Magnetic moments of BaNi2In9 (P6/mmm)

The starting structure is that of BaIr2In9 (P6/mmm), with Ir replaced by Ni.

Method
VASP relaxed the atoms and the lattice in PBE, with PBE PAW potentials (Ni_pv, In_d, Ba_sv_GW), a 520 eV cutoff, Gaussian smearing of 0.1 eV and 4×4×6 k-points along the computed cell's own vectors. The spins are collinear and spin–orbit coupling is left out, so no moment has an orbital part. An atom's moment is the part within a sphere round it, so the atoms' moments needn't add up to the cell's.

Computing times, on virtual CPUs of a shared server
Method | k-points | Work | Runs | Total CPU time
PBE (VASP) | 4×4×6 | 1 cell of 12 atoms, relaxed | 7 | 10 h
A total includes any relaxation, mostly from another method's geometry, and further runs for band edges, spin states, other properties or references, whose cells and meshes can differ.

The PBE formation energy is against the pure elements, each relaxed by the same method, and has no fitted corrections. In a test on known compounds, such values lay typically 0.05 eV per atom from measured enthalpies, and over 0.18 in one case of ten. It doesn't show whether the crystal is stable against other compounds.

Structure
The crystal is hexagonal, P6/mmm (No. 191), with a = 8.867 Å, c = 4.382 Å. These and the sites are of the conventional cell, and the computed one has 12 atoms.

Element | Site | Position | Spin moment in PBE (μB)
Ni | 2c | 1/3, 2/3, 0 | 0.00
In | 6m | 0.2089, 0.4178, 1/2 | 0.00
In | 3f | 0, 1/2, 0 | 0.00
Ba | 1a | 0, 0, 0 | 0.00

Results
Property | Method and value
Net spin moment of the 12-atom cell | PBE gives 0.00 μB
Formation energy | PBE gives −0.197 eV/atom
Volume | PBE gives 24.87 Å³ per atom

In PBE the state given has no atom with a moment of 0.1 μB or more, and no gap or one of under 0.1 eV. Its spins started with sizes of 1.5 μB on Ni. The crystal was first relaxed from a start with parallel spins, and two other patterns of signs were then tried at that geometry. Both ended with much the same moments as the first. An order that wasn't tried may lie lower. The relaxation kept the symmetry of the atoms and their starting spins. Any distortions of under 0.02 Å were then averaged out.